Relaxed structures: ScMg2

The amount of In in ScMg2 was varied, by putting it in place of one Mg atom (next to 7 Mg and 7 Sc) in cells of 24 and 12 atoms. In each cell the atoms and the lattice relaxed.

In substituting for Mg (next to 7 Mg and 7 Sc) in ScMg2 (I41/amd), 6.25% In, relaxed in PBE (VASP):
24
Lattice="-4.8253 4.8189 0 -4.825 -4.8187 0 -2.4125 -2.4093 11.8185" pbc="T T T"
Mg -7.231 -2.391 0.008
Mg -9.631 0.007 0.006
Mg -4.844 -0.007 0.006
Mg -7.244 2.391 0.008
Mg -4.825 -2.409 1.928
Sc -2.413 0 1.873
Mg -4.825 2.41 1.915
Sc -7.238 0 1.95
Mg -4.842 -4.82 3.989
Sc -7.244 -2.434 4.007
Sc -2.406 -2.385 4.007
Mg -4.808 0.001 3.989
Mg -7.238 -4.819 5.946
Mg -4.825 -2.409 5.893
Mg -7.238 0 5.883
Mg -4.825 2.41 5.905
Mg -7.211 -2.399 7.823
Mg -2.439 -2.419 7.823
Sc -9.635 0.003 7.823
Sc -4.84 -0.003 7.823
In -9.65 -2.409 9.832
Sc -7.238 -4.819 9.905
Mg -4.825 -2.409 9.911
Sc -7.238 0 9.931

In substituting for Mg (next to 7 Mg and 7 Sc) in ScMg2 (I41/amd), 12.5% In, relaxed in PBE (VASP):
12
Lattice="0 -4.5144 0 -4.5042 0 0 2.2521 -2.2572 -13.6399" pbc="T T T"
Mg -2.252 -4.514 -11.442
Sc 0 -2.257 -11.397
Sc 0 -4.514 -9.108
Mg -2.252 -2.257 -9.072
Mg -2.252 -4.514 -6.812
Mg 0 -2.257 -6.797
Mg 0 -4.514 -4.565
Sc -2.252 -2.257 -4.49
In -2.252 -4.514 -2.245
Sc 0 -2.257 -2.24
Mg 0 -4.514 -0.025
Mg -2.252 -2.257 -0.007
